Cu2CrCl6 (R3)

Cu2CrCl6 was modelled from Cu2MoCl6 (R3) by replacing Mo by Cr.

How was it computed?
r2SCAN+D3(BJ): meta-GGA DFT (VASP), gave the structure
rev-vdW-DF2: plane-wave DFT (VASP), relaxed for itself

Computing times, on virtual CPUs of a shared Intel Xeon server
Method | k-points | One run
r2SCAN+D3(BJ) (VASP) | 6×6×6 | not given
r2SCAN+D3(BJ) (GPAW) | 6×6×6 | 9.5 min on 8 CPUs
rev-vdW-DF2 (VASP) | 6×6×6 | not given
One run is the wall time to compute the 9-atom cell from scratch, at fixed geometry with those k-points, plus any analysis of its bands, orbitals and charges, which differs between methods.

r2SCAN+D3(BJ) tends to overstate a metal's moments. r2SCAN+D3(BJ) often misses the gap of magnetic compounds like this one. The density of states is a broadened average over interpolated bands, and can be 20% or more from the value at the Fermi level itself. The spins were started parallel, and another order may lie lower.

Where are the atoms?
The crystal is trigonal (R3). Its primitive cell in JSON:
{"lattice_angstrom": [[3.0822, 1.7795, 5.7834], [-3.0822, 1.7795, 5.7834], [0.0, -3.5591, 5.7834]], "species": ["Cl", "Cl", "Cl", "Cl", "Cl", "Cl", "Cu", "Cu", "Cr"], "fractional": [[0.2155, 0.8317, 0.5027], [0.8317, 0.5027, 0.2155], [0.5027, 0.2155, 0.8317], [0.3781, 0.6695, 0.9873], [0.6695, 0.9873, 0.3781], [0.9873, 0.3781, 0.6695], [0.0068, 0.0068, 0.0068], [0.8468, 0.8468, 0.8468], [0.5965, 0.5965, 0.5965]]}

What does the calculation predict?
Property | r2SCAN+D3(BJ) | rev-vdW-DF2
Formation energy (eV/atom) | −0.985 | n/a
Spin moment per atom (μB) | 0.44 | 0.22
Volume per atom (Å³) | 21.15 | n/a
Density of states at E_F (states/eV per atom) | 0.89 | 0.83

It has no band gap in r2SCAN+D3(BJ), and the states at the Fermi level are mainly Cu d and Cl p. In GPAW, r2SCAN+D3(BJ) converged to another spin state. PBEsol+DMFT in the program w2dynamics has no result, as it moved more charge than its fixed density allows.